Relaxed structures: Mg2V2O7

Films of Mg2V2O7 with (110) faces were cut to different thicknesses. Each has the bulk's composition, and bare surfaces. Indices refer to the conventional cell of the ordered crystal (C2/m). The in-plane lattice was held at the bulk's, and all atoms relaxed.

Mg2V2O7 (C2/m), relaxed in r2SCAN+D3(BJ):
{"group": "C2/m", "cell": {"a": 6.348, "b": 8.573, "c": 4.93, "beta": 102.31}, "sites": [["Mg", "4g", 0, 0.3147, 0], ["O", "2c", 0, 0, 0.5], ["O", "4i", 0.0809, 0.5, 0.2771], ["O", "8j", 0.2305, 0.1658, 0.2067], ["V", "4i", 0.246, 0, 0.3963]]}

The (110) surface of Mg2V2O7 (C2/m), 5.0 Å film, relaxed in HSE06:
11
Lattice="4.925 -0.0282 0 -0.6961 5.3214 0 0 0 17.2277" pbc="T T F"
O 1.478 1.194 6.534
O 3.366 3.439 6.515
Mg -0.156 4.814 7.22
V 2.261 2.463 7.308
O 1.129 3.517 8.052
O 3.119 1.69 8.614
O -0.513 5.213 9.176
V 3.976 0.917 9.92
Mg 0.772 3.916 10.008
O -0.166 2.214 10.694
O 2.175 5.263 10.712

The (110) surface of Mg2V2O7 (C2/m), 5.0 Å film, relaxed in PBEsol:
11
Lattice="4.9467 0 0 -0.6688 5.3178 0 0 0 17.2277" pbc="T T F"
O 1.495 1.186 6.522
O 3.404 3.465 6.509
Mg -0.144 4.82 7.21
V 2.284 2.473 7.299
O 1.139 3.521 8.049
O 3.142 1.708 8.614
O -0.47 5.213 9.178
V 4.001 0.943 9.929
Mg 0.812 3.914 10.017
O -0.158 2.23 10.706
O 2.211 5.269 10.719

The (110) surface of Mg2V2O7 (C2/m), 5.0 Å film, relaxed in r2SCAN:
11
Lattice="4.9406 -0.0053 0 -0.6736 5.3149 0 0 0 17.2277" pbc="T T F"
O 1.485 1.187 6.524
O 3.396 3.462 6.508
Mg -0.147 4.816 7.213
V 2.277 2.471 7.298
O 1.137 3.522 8.05
O 3.136 1.704 8.614
O -0.479 5.205 9.177
V 3.995 0.936 9.93
Mg 0.806 3.912 10.015
O -0.153 2.225 10.704
O 2.203 5.26 10.72

The (110) surface of Mg2V2O7 (C2/m), 5.0 Å film, relaxed in r2SCAN+D3(BJ):
11
Lattice="4.9294 -0.0052 0 -0.6721 5.2913 0 0 0 17.2277" pbc="T T F"
O 1.48 1.179 6.519
O 3.39 3.451 6.503
Mg -0.151 4.796 7.213
V 2.273 2.46 7.295
O 1.135 3.508 8.05
O 3.129 1.696 8.614
O -0.477 5.181 9.177
V 3.986 0.932 9.933
Mg 0.808 3.892 10.015
O -0.151 2.218 10.708
O 2.197 5.233 10.725

The (110) surface of Mg2V2O7 (C2/m), 10.1 Å film, relaxed in HSE06:
22
Lattice="4.925 -0.0282 0 -0.6961 5.3214 0 0 0 22.2637" pbc="T T F"
O 3.243 3.593 6.4
O 1.471 1.277 6.629
Mg -0.204 4.864 7.173
V 2.231 2.617 7.304
O 1.089 3.612 8.096
O 3.311 1.993 8.545
O 4.109 5.099 9.04
V 3.883 0.967 9.801
Mg 0.607 3.931 10.173
O 2.509 0.312 10.551
O -0.105 2.013 10.754
O 2.073 3.099 11.51
O -0.541 4.8 11.713
Mg 1.362 1.181 12.09
V 3.011 4.117 12.463
O 2.784 -0.015 13.224
O 3.582 3.091 13.719
O 0.879 1.501 14.168
V -0.263 2.495 14.959
Mg 2.172 0.248 15.09
O 0.497 3.836 15.635
O 3.651 1.491 15.863

The (110) surface of Mg2V2O7 (C2/m), 10.1 Å film, relaxed in PBEsol:
22
Lattice="4.9467 0 0 -0.6688 5.3178 0 0 0 22.2637" pbc="T T F"
O 3.315 3.576 6.412
O 1.52 1.238 6.634
Mg -0.163 4.839 7.166
V 2.284 2.592 7.319
O 1.126 3.591 8.105
O 3.349 1.977 8.579
O 4.189 5.098 9.041
V 3.932 0.958 9.848
Mg 0.64 3.92 10.167
O 2.537 0.289 10.589
O -0.091 2.029 10.789
O 2.098 3.095 11.475
O -0.531 4.835 11.675
Mg 1.366 1.205 12.097
V 3.021 4.166 12.416
O 2.764 0.026 13.222
O 3.604 3.147 13.685
O 0.881 1.533 14.159
V -0.277 2.532 14.945
Mg 2.169 0.286 15.098
O 0.487 3.886 15.63
O 3.638 1.548 15.852

The (110) surface of Mg2V2O7 (C2/m), 10.1 Å film, relaxed in r2SCAN:
22
Lattice="4.9406 -0.0053 0 -0.6736 5.3149 0 0 0 22.2637" pbc="T T F"
O 3.286 3.605 6.401
O 1.5 1.256 6.642
Mg -0.179 4.853 7.174
V 2.268 2.614 7.312
O 1.115 3.607 8.11
O 3.361 2.011 8.557
O 4.159 5.094 9.048
V 3.91 0.974 9.828
Mg 0.631 3.922 10.171
O 2.515 0.312 10.561
O -0.097 2.02 10.789
O 2.095 3.099 11.475
O -0.516 4.806 11.702
Mg 1.367 1.196 12.093
V 3.029 4.139 12.436
O 2.78 0.019 13.216
O 3.577 3.103 13.707
O 0.883 1.511 14.153
V -0.27 2.504 14.952
Mg 2.178 0.266 15.089
O 0.499 3.863 15.622
O 3.653 1.508 15.863

The (110) surface of Mg2V2O7 (C2/m), 10.1 Å film, relaxed in r2SCAN+D3(BJ):
22
Lattice="4.9294 -0.0052 0 -0.6721 5.2913 0 0 0 22.2637" pbc="T T F"
O 3.281 3.606 6.405
O 1.502 1.256 6.651
Mg -0.177 4.842 7.185
V 2.27 2.614 7.32
O 1.117 3.601 8.122
O 3.368 2.018 8.562
O 4.149 5.073 9.056
V 3.9 0.976 9.835
Mg 0.63 3.904 10.172
O 2.503 0.313 10.559
O -0.101 2.016 10.805
O 2.095 3.08 11.458
O -0.509 4.782 11.705
Mg 1.364 1.192 12.092
V 3.023 4.115 12.428
O 2.775 0.018 13.208
O 3.555 3.073 13.701
O 0.877 1.495 14.142
V -0.276 2.482 14.943
Mg 2.171 0.254 15.079
O 0.492 3.84 15.613
O 3.642 1.484 15.859

The (110) surface of Mg2V2O7 (C2/m), 15.1 Å film, relaxed in HSE06:
33
Lattice="4.925 -0.0282 0 -0.6961 5.3214 0 0 0 27.2997" pbc="T T F"
O 3.219 3.599 6.389
O 1.422 1.317 6.583
Mg -0.244 4.902 7.118
V 2.181 2.643 7.285
O 1.043 3.66 8.055
O 3.198 1.992 8.564
O 4.066 5.168 8.968
V 3.854 0.996 9.805
Mg 0.543 4.012 10.128
O 2.475 0.34 10.583
O -0.137 2.126 10.669
O 1.999 3.166 11.612
O 4.247 4.949 11.558
Mg 1.278 1.252 12.049
V 2.933 4.291 12.433
O 2.693 0.078 13.28
O 3.775 3.394 13.65
O 0.628 1.418 14.02
V -0.308 2.526 14.867
Mg 2.042 0.243 15.251
O 3.303 1.84 15.742
O 0.626 3.65 15.688
O 2.762 4.69 16.631
O 0.846 1.156 16.717
Mg 2.082 2.805 17.171
V 4.391 0.471 17.495
O 3.484 1.62 18.332
O -0.574 4.825 18.736
O 1.581 3.157 19.245
V 0.443 4.174 20.015
Mg 2.869 1.915 20.182
O 1.898 0.178 20.716
O 4.33 3.189 20.911

The (110) surface of Mg2V2O7 (C2/m), 15.1 Å film, relaxed in PBEsol:
33
Lattice="4.9467 0 0 -0.6688 5.3178 0 0 0 27.2997" pbc="T T F"
O 3.356 3.471 6.43
O 1.52 1.179 6.606
Mg -0.143 4.771 7.133
V 2.29 2.512 7.323
O 1.144 3.541 8.09
O 3.277 1.849 8.619
O 4.209 5.07 8.992
V 3.971 0.886 9.881
Mg 0.643 3.918 10.149
O 2.561 0.229 10.662
O -0.065 2.063 10.703
O -0.612 4.94 11.545
O 2.068 3.1 11.611
Mg 1.33 1.212 12.07
V 2.97 4.296 12.404
O 2.701 0.081 13.293
O 3.811 3.416 13.65
O 0.643 1.434 14.007
V -0.294 2.537 14.895
Mg 2.014 0.303 15.229
O 0.608 3.732 15.688
O 3.287 1.893 15.754
O 0.782 1.285 16.638
O 2.741 4.769 16.597
Mg 2.032 2.914 17.15
V 4.319 0.629 17.419
O 3.413 1.762 18.307
O -0.602 4.983 18.681
O 1.531 3.291 19.21
V 0.386 4.321 19.976
Mg 2.818 2.061 20.167
O 1.824 0.335 20.694
O 4.266 3.361 20.869

The (110) surface of Mg2V2O7 (C2/m), 15.1 Å film, relaxed in r2SCAN:
33
Lattice="4.9406 -0.0053 0 -0.6736 5.3149 0 0 0 27.2997" pbc="T T F"
O 3.292 3.585 6.407
O 1.471 1.279 6.604
Mg -0.194 4.871 7.126
V 2.24 2.618 7.307
O 1.092 3.638 8.081
O 3.252 1.979 8.599
O 4.142 5.148 8.981
V 3.91 0.976 9.851
Mg 0.598 3.982 10.138
O 2.508 0.312 10.619
O -0.105 2.118 10.709
O 2.039 3.146 11.598
O 4.305 4.965 11.55
Mg 1.304 1.25 12.062
V 2.965 4.304 12.415
O 2.699 0.098 13.285
O 3.803 3.41 13.65
O 0.639 1.412 14.015
V -0.3 2.521 14.885
Mg 2.035 0.26 15.238
O 3.301 1.854 15.75
O 0.625 3.678 15.702
O 2.769 4.706 16.591
O 0.83 1.198 16.681
Mg 2.066 2.843 17.162
V 4.369 0.528 17.449
O 3.463 1.672 18.319
O -0.588 4.846 18.701
O 1.572 3.187 19.219
V 0.424 4.207 19.993
Mg 2.858 1.954 20.173
O 1.868 0.231 20.696
O 4.313 3.234 20.893

The (110) surface of Mg2V2O7 (C2/m), 15.1 Å film, relaxed in r2SCAN+D3(BJ):
33
Lattice="4.9294 -0.0052 0 -0.6721 5.2913 0 0 0 27.2997" pbc="T T F"
O 3.296 3.576 6.422
O 1.478 1.273 6.619
Mg -0.183 4.853 7.144
V 2.248 2.609 7.325
O 1.101 3.625 8.102
O 3.258 1.974 8.618
O 4.142 5.124 8.996
V 3.911 0.971 9.872
Mg 0.606 3.963 10.149
O 2.508 0.307 10.634
O -0.101 2.117 10.731
O 2.042 3.128 11.599
O -0.627 4.953 11.554
Mg 1.307 1.247 12.071
V 2.961 4.289 12.415
O 2.695 0.104 13.288
O 3.794 3.395 13.65
O 0.636 1.399 14.012
V -0.302 2.506 14.885
Mg 2.024 0.256 15.228
O 3.286 1.841 15.745
O 0.616 3.667 15.701
O 2.76 4.678 16.569
O 0.823 1.196 16.665
Mg 2.053 2.831 17.151
V 4.349 0.527 17.428
O 3.445 1.665 18.303
O -0.6 4.82 18.682
O 1.558 3.169 19.198
V 0.41 4.185 19.974
Mg 2.842 1.942 20.156
O 1.852 0.23 20.68
O 4.292 3.214 20.877
